Relaxed structures: IrN2

In IrN2, one Ir atom in 16 was replaced by Ag, Sb or Te. All runs used one cell of 48 atoms, in which the atoms and the lattice relaxed.

IrN2 (P21/c), relaxed in r2SCAN+D3(BJ)-ATM:
{"group": "P2_1/c", "cell": {"a": 4.83, "b": 4.892, "c": 4.87, "beta": 108.05}, "sites": [["Ir", "4e", 0.2328, 0.0004, 0.2203], ["N", "4e", 0.185, 0.0978, 0.7999], ["N", "4e", 0.3249, 0.587, 0.1585]]}

Ag substituting for Ir in IrN2 (P21/c), 1 in 16, relaxed in r2SCAN:
48
Lattice="-3.3609 -4.9001 -4.6887 3.3599 -4.9004 4.6897 -6.3591 -0.0011 4.6141" pbc="T T T"
N -2.726 -4.555 -1.616
Ir -5.644 -4.885 -1.084
N -3.65 -5.381 -0.964
Ir -0.793 -4.898 -1.032
N -1.348 -6.92 -0.785
N -1.178 -2.004 -0.687
N -3.573 -7.779 0.694
N -3.525 -2.898 0.84
N -1.212 -9.312 0.909
N -6.064 -4.413 0.88
N -1.205 -4.427 0.923
Ir -8.923 -4.896 0.966
Ir -4.068 -4.899 0.998
Ir -1.631 -7.351 1.211
Ir -6.422 -2.45 1.235
Ir -6.417 -7.351 1.257
N -4.438 -6.879 1.347
N 0.372 -6.886 1.334
Ir -1.543 -2.452 1.294
N -4.417 -1.988 1.369
N 0.464 -1.98 1.41
N -6.951 -5.318 1.533
N -2.109 -5.329 1.565
N -2.093 -0.42 1.566
N -4.268 -9.375 3.045
N -4.265 -4.48 3.045
N 0.6 -4.473 3.085
N -6.818 -7.822 3.194
N -2.037 -7.819 3.157
N -6.793 -2.904 3.243
Ir -4.82 -7.353 3.322
N -1.948 -2.926 3.254
Ir -4.769 -2.447 3.336
Ag 0.114 -7.373 3.446
Ir 0.046 -2.45 3.352
Ir -2.295 -4.904 3.609
N -5.16 -5.38 3.693
Ir 2.583 -4.901 3.654
N -5.143 -0.482 3.698
N -0.288 -5.304 3.752
N -2.801 -6.936 3.887
N -2.828 -2.024 3.91
N -5.074 -7.767 5.392
N -5.01 -2.879 5.379
N -2.704 -4.424 5.574
Ir -5.565 -4.916 5.662
Ir -0.711 -4.9 5.687
N -3.593 -5.331 6.224

Ag substituting for Ir in IrN2 (P21/c), 1 in 16, relaxed in PBEsol:
48
Lattice="-3.3387 -4.8741 -4.6605 3.3389 -4.8753 4.6616 -6.3422 -0.0004 4.6036" pbc="T T T"
N -2.711 -4.527 -1.604
Ir -5.62 -4.861 -1.07
N -3.633 -5.355 -0.953
Ir -0.788 -4.873 -1.029
N -1.339 -6.881 -0.779
N -1.181 -1.992 -0.683
N -3.557 -7.741 0.697
N -3.51 -2.885 0.842
N -1.208 -9.259 0.907
N -6.041 -4.386 0.886
N -1.201 -4.4 0.921
Ir -8.887 -4.868 0.979
Ir -4.051 -4.872 1.002
Ir -1.626 -7.311 1.208
Ir -6.4 -2.436 1.24
Ir -6.395 -7.311 1.261
N 0.369 -6.845 1.328
Ir -1.54 -2.437 1.289
N -4.42 -6.839 1.351
N -4.403 -1.973 1.372
N 0.458 -1.966 1.402
N -6.926 -5.292 1.538
N -2.102 -5.303 1.561
N -2.089 -0.42 1.563
N -4.253 -9.324 3.038
N -4.251 -4.454 3.039
N -2.026 -7.782 3.146
N 0.594 -4.45 3.069
N -6.795 -7.784 3.192
N -6.771 -2.893 3.237
N -1.946 -2.913 3.242
Ir -4.801 -7.315 3.317
Ir -4.758 -2.436 3.33
Ir 0.043 -2.438 3.34
Ag 0.106 -7.335 3.43
Ir -2.293 -4.88 3.595
Ir 2.562 -4.877 3.63
N -5.145 -5.354 3.685
N -0.295 -5.281 3.736
N -5.13 -0.481 3.69
N -2.803 -6.897 3.872
N -2.825 -2.011 3.896
N -5.06 -7.728 5.375
N -5 -2.866 5.361
Ir -5.551 -4.888 5.647
N -2.704 -4.397 5.553
Ir -0.716 -4.874 5.664
N -3.591 -5.304 6.201

Ag substituting for Ir in IrN2 (P21/c), 1 in 16, relaxed in r2SCAN+D3(BJ)-ATM:
48
Lattice="-3.3541 -4.8926 -4.6793 3.3532 -4.8933 4.6806 -6.3508 -0.0012 4.6084" pbc="T T T"
N -2.722 -4.546 -1.612
Ir -5.635 -4.878 -1.08
N -3.644 -5.373 -0.961
Ir -0.791 -4.89 -1.03
N -1.346 -6.908 -0.783
N -1.177 -2.001 -0.685
N -3.567 -7.768 0.694
N -3.519 -2.894 0.839
N -1.211 -9.297 0.908
N -6.055 -4.407 0.881
N -1.204 -4.42 0.922
Ir -8.91 -4.889 0.968
Ir -4.062 -4.892 0.997
Ir -1.63 -7.34 1.21
Ir -6.413 -2.447 1.235
Ir -6.408 -7.34 1.258
N -4.431 -6.868 1.347
N 0.371 -6.875 1.334
Ir -1.541 -2.448 1.292
N -4.411 -1.985 1.368
N 0.463 -1.976 1.407
N -6.941 -5.311 1.533
N -2.106 -5.321 1.563
N -2.091 -0.42 1.564
N -4.262 -9.361 3.041
N -4.259 -4.473 3.041
N 0.598 -4.466 3.079
N -6.808 -7.811 3.192
N -2.033 -7.807 3.153
N -6.784 -2.9 3.239
N -1.946 -2.922 3.249
Ir -4.813 -7.342 3.319
Ir -4.762 -2.444 3.331
Ir 0.045 -2.446 3.347
Ag 0.112 -7.363 3.44
Ir -2.293 -4.897 3.603
Ir 2.577 -4.894 3.647
N -5.153 -5.372 3.689
N -0.289 -5.298 3.746
N -5.137 -0.481 3.693
N -2.798 -6.925 3.881
N -2.825 -2.02 3.904
N -5.068 -7.756 5.384
N -5.004 -2.876 5.371
N -2.702 -4.417 5.566
Ir -5.558 -4.908 5.655
Ir -0.712 -4.893 5.678
N -3.59 -5.323 6.215

Sb substituting for Ir in IrN2 (P21/c), 1 in 16, relaxed in r2SCAN:
48
Lattice="-3.3635 -4.9053 -4.7067 3.3698 -4.9074 4.7044 -6.3473 0.0052 4.6134" pbc="T T T"
N -2.737 -4.536 -1.628
Ir -5.65 -4.892 -1.093
N -3.667 -5.397 -0.965
Ir -0.783 -4.916 -1.04
N -1.348 -6.931 -0.812
N -1.25 -2.023 -0.696
N -3.577 -7.787 0.669
N -3.485 -2.879 0.804
N -1.21 -9.313 0.889
Ir -8.902 -4.899 0.929
N -6.051 -4.42 0.87
N -1.192 -4.433 0.935
Ir -4.057 -4.913 0.997
Ir -6.41 -7.359 1.244
Ir -1.633 -7.358 1.174
N -4.433 -6.883 1.339
Ir -6.402 -2.452 1.25
Ir -1.523 -2.453 1.327
N 0.404 -6.908 1.411
N -4.4 -1.967 1.398
N 0.468 -1.978 1.402
N -6.944 -5.325 1.525
N -2.103 -5.342 1.565
N -2.09 -0.411 1.571
N -4.243 -9.378 3.029
N -4.254 -4.485 3.045
N 0.609 -4.458 3.081
N -6.799 -7.831 3.177
N -1.914 -7.804 3.211
N -6.755 -2.933 3.23
Ir -4.797 -7.353 3.314
N -1.945 -2.925 3.262
Ir -4.789 -2.447 3.326
Sb 0.128 -7.382 3.439
Ir 0.053 -2.447 3.36
Ir -2.296 -4.909 3.618
N -5.151 -5.391 3.699
Ir 2.585 -4.9 3.664
N -5.145 -0.472 3.69
N -0.285 -5.323 3.753
N -2.837 -6.934 3.905
N -2.839 -2.023 3.909
N -4.999 -7.779 5.356
N -5 -2.878 5.359
N -2.698 -4.422 5.584
Ir -5.556 -4.91 5.656
Ir -0.698 -4.896 5.699
N -3.584 -5.33 6.235

Sb substituting for Ir in IrN2 (P21/c), 1 in 16, relaxed in PBEsol:
48
Lattice="-3.3462 -4.8824 -4.6824 3.352 -4.8845 4.6805 -6.3329 0.0047 4.6031" pbc="T T T"
N -2.723 -4.531 -1.621
Ir -5.633 -4.871 -1.083
N -3.654 -5.378 -0.956
Ir -0.782 -4.894 -1.036
N -1.341 -6.897 -0.805
N -1.233 -2.009 -0.685
N -3.564 -7.752 0.674
N -3.473 -2.869 0.82
N -1.207 -9.267 0.889
Ir -8.875 -4.877 0.941
N -6.033 -4.396 0.874
N -1.189 -4.409 0.932
Ir -4.043 -4.888 1.001
Ir -6.392 -7.324 1.245
Ir -1.63 -7.322 1.172
N -4.42 -6.848 1.34
Ir -6.385 -2.439 1.252
Ir -1.522 -2.44 1.322
N 0.4 -6.871 1.387
N -4.387 -1.956 1.401
N 0.465 -1.967 1.396
N -6.925 -5.302 1.528
N -2.098 -5.318 1.562
N -2.086 -0.412 1.568
N -4.234 -9.334 3.024
N -4.244 -4.463 3.039
N 0.604 -4.432 3.067
N -6.781 -7.798 3.173
N -1.93 -7.77 3.196
N -6.736 -2.921 3.228
Ir -4.786 -7.321 3.307
N -1.943 -2.915 3.253
Ir -4.776 -2.437 3.322
Ir 0.051 -2.437 3.35
Sb 0.12 -7.349 3.422
Ir -2.296 -4.886 3.604
Ir 2.57 -4.879 3.644
N -5.14 -5.369 3.691
N -0.289 -5.288 3.736
N -5.133 -0.474 3.683
N -2.838 -6.901 3.891
N -2.834 -2.011 3.899
N -4.993 -7.743 5.338
N -4.989 -2.867 5.346
Ir -5.543 -4.886 5.641
N -2.697 -4.398 5.564
Ir -0.702 -4.873 5.678
N -3.582 -5.307 6.214

Sb substituting for Ir in IrN2 (P21/c), 1 in 16, relaxed in r2SCAN+D3(BJ)-ATM:
48
Lattice="-3.3571 -4.8979 -4.6978 3.3633 -4.9002 4.6958 -6.3395 0.005 4.6079" pbc="T T T"
N -2.733 -4.528 -1.625
Ir -5.642 -4.885 -1.089
N -3.661 -5.389 -0.962
Ir -0.782 -4.908 -1.038
N -1.345 -6.919 -0.81
N -1.249 -2.019 -0.694
N -3.572 -7.776 0.67
N -3.48 -2.876 0.803
N -1.209 -9.299 0.889
Ir -8.89 -4.891 0.931
N -6.042 -4.413 0.871
N -1.191 -4.426 0.934
Ir -4.051 -4.905 0.997
Ir -6.401 -7.348 1.244
Ir -1.632 -7.347 1.173
N -4.426 -6.872 1.338
Ir -6.393 -2.448 1.25
Ir -1.522 -2.449 1.325
N 0.403 -6.897 1.409
N -4.394 -1.963 1.397
N 0.467 -1.974 1.399
N -6.935 -5.318 1.525
N -2.101 -5.334 1.563
N -2.087 -0.411 1.569
N -4.238 -9.363 3.026
N -4.249 -4.478 3.042
N 0.608 -4.452 3.075
N -6.79 -7.82 3.174
N -1.913 -7.792 3.207
N -6.746 -2.929 3.227
Ir -4.79 -7.342 3.311
N -1.944 -2.922 3.258
Ir -4.783 -2.444 3.323
Sb 0.126 -7.371 3.433
Ir 0.053 -2.443 3.355
Ir -2.294 -4.902 3.613
N -5.145 -5.383 3.695
N -0.285 -5.317 3.746
Ir 2.579 -4.893 3.658
N -5.139 -0.471 3.686
N -2.834 -6.923 3.9
N -2.836 -2.019 3.904
N -4.994 -7.768 5.349
N -4.994 -2.875 5.352
Ir -5.549 -4.902 5.648
N -2.696 -4.416 5.576
Ir -0.699 -4.889 5.691
N -3.581 -5.322 6.226

Te substituting for Ir in IrN2 (P21/c), 1 in 16, spin-polarized, relaxed in r2SCAN:
48
Lattice="-3.3939 -4.9023 -4.7457 3.3995 -4.9038 4.7433 -6.3256 0.0048 4.5956" pbc="T T T"
N -2.745 -4.555 -1.649
Ir -5.659 -4.891 -1.131
Ir -0.793 -4.915 -1.054
N -3.677 -5.397 -0.986
N -1.358 -6.933 -0.826
N -1.246 -2.019 -0.695
N -3.567 -7.784 0.658
N -6.052 -4.419 0.84
N -3.481 -2.87 0.802
N -1.199 -9.317 0.892
Ir -8.895 -4.901 0.885
N -1.19 -4.435 0.922
Ir -4.057 -4.909 0.979
Ir -6.401 -7.36 1.209
Ir -1.63 -7.352 1.16
Ir -6.402 -2.443 1.218
N -4.43 -6.876 1.319
Ir -1.511 -2.45 1.325
N 0.391 -6.906 1.396
N 0.484 -1.982 1.415
N -4.397 -1.948 1.392
N -6.945 -5.319 1.494
N -2.104 -5.336 1.539
N -2.06 -0.412 1.581
N -4.221 -9.372 3.031
N -4.253 -4.482 3.019
N -6.784 -7.833 3.144
N 0.636 -4.468 3.091
N -1.916 -7.792 3.185
N -6.742 -2.937 3.198
Ir -4.783 -7.349 3.299
N -1.932 -2.928 3.259
Ir -4.777 -2.447 3.316
Ir 0.073 -2.455 3.374
Te 0.145 -7.348 3.474
Ir -2.314 -4.901 3.584
N -5.145 -5.384 3.677
Ir 2.61 -4.896 3.692
N -5.127 -0.467 3.687
N -0.283 -5.304 3.78
N -2.821 -6.916 3.9
N -2.822 -2.02 3.907
N -4.965 -2.885 5.349
N -4.973 -7.778 5.357
Ir -5.524 -4.907 5.646
N -2.647 -4.43 5.576
Ir -0.639 -4.889 5.761
N -3.552 -5.316 6.241

Te substituting for Ir in IrN2 (P21/c), 1 in 16, spin-polarized, relaxed in PBEsol:
48
Lattice="-3.3737 -4.8821 -4.7209 3.381 -4.8832 4.7169 -6.3105 0.0067 4.5857" pbc="T T T"
N -2.725 -4.563 -1.648
Ir -5.643 -4.871 -1.123
Ir -0.788 -4.896 -1.05
N -3.663 -5.385 -0.975
N -1.348 -6.902 -0.816
N -1.223 -2.007 -0.683
N -3.554 -7.748 0.66
N -6.03 -4.396 0.841
N -3.467 -2.863 0.821
N -1.197 -9.272 0.884
Ir -8.868 -4.881 0.899
N -1.183 -4.409 0.924
Ir -4.037 -4.885 0.987
Ir -6.384 -7.321 1.213
Ir -1.625 -7.318 1.161
Ir -6.389 -2.435 1.213
N -4.415 -6.842 1.322
Ir -1.515 -2.438 1.317
N 0.388 -6.87 1.363
N 0.478 -1.971 1.41
N -4.386 -1.946 1.387
N -6.921 -5.299 1.497
N -2.094 -5.31 1.552
N -2.078 -0.408 1.568
N -4.213 -9.335 3.012
N -4.227 -4.462 3.021
N -6.763 -7.8 3.143
N 0.632 -4.435 3.075
N -1.936 -7.763 3.169
N -6.72 -2.922 3.197
Ir -4.768 -7.319 3.293
N -1.925 -2.91 3.254
Ir -4.76 -2.436 3.311
Te 0.143 -7.336 3.447
Ir 0.073 -2.442 3.364
Ir -2.287 -4.878 3.594
N -5.124 -5.364 3.674
Ir 2.593 -4.878 3.668
N -5.116 -0.471 3.675
N -0.275 -5.268 3.754
N -2.816 -6.888 3.888
N -2.818 -2.008 3.9
N -4.967 -7.745 5.337
N -4.954 -2.868 5.336
Ir -5.509 -4.882 5.632
N -2.66 -4.399 5.565
Ir -0.66 -4.868 5.71
N -3.552 -5.298 6.218

Te substituting for Ir in IrN2 (P21/c), 1 in 16, spin-polarized, relaxed in r2SCAN+D3(BJ)-ATM:
48
Lattice="-3.3876 -4.8952 -4.7375 3.3933 -4.8964 4.7347 -6.3175 0.0051 4.5899" pbc="T T T"
N -2.741 -4.546 -1.647
Ir -5.651 -4.884 -1.127
Ir -0.792 -4.908 -1.053
N -3.671 -5.389 -0.983
N -1.355 -6.922 -0.824
N -1.245 -2.015 -0.694
N -3.562 -7.773 0.657
N -6.043 -4.412 0.84
N -3.475 -2.866 0.8
N -1.197 -9.302 0.89
Ir -8.882 -4.893 0.886
N -1.189 -4.428 0.921
Ir -4.051 -4.901 0.978
Ir -6.392 -7.348 1.209
Ir -1.628 -7.34 1.159
Ir -6.394 -2.439 1.218
N -4.424 -6.865 1.318
Ir -1.509 -2.446 1.323
N 0.391 -6.895 1.396
N 0.483 -1.979 1.412
N -4.391 -1.945 1.39
N -6.935 -5.311 1.494
N -2.102 -5.329 1.537
N -2.058 -0.412 1.58
N -4.215 -9.357 3.027
N -4.248 -4.474 3.015
N -6.774 -7.822 3.141
N 0.635 -4.462 3.086
N -1.911 -7.78 3.182
N -6.733 -2.933 3.195
Ir -4.776 -7.338 3.295
N -1.93 -2.924 3.254
Ir -4.771 -2.443 3.311
Ir 0.073 -2.452 3.368
Te 0.143 -7.338 3.468
Ir -2.312 -4.894 3.579
N -5.138 -5.376 3.672
Ir 2.605 -4.889 3.685
N -5.12 -0.467 3.682
N -0.284 -5.298 3.773
N -2.818 -6.905 3.895
N -2.819 -2.016 3.901
N -4.959 -2.881 5.341
N -4.967 -7.767 5.35
Ir -5.517 -4.9 5.638
N -2.645 -4.423 5.568
Ir -0.639 -4.882 5.752
N -3.548 -5.309 6.232
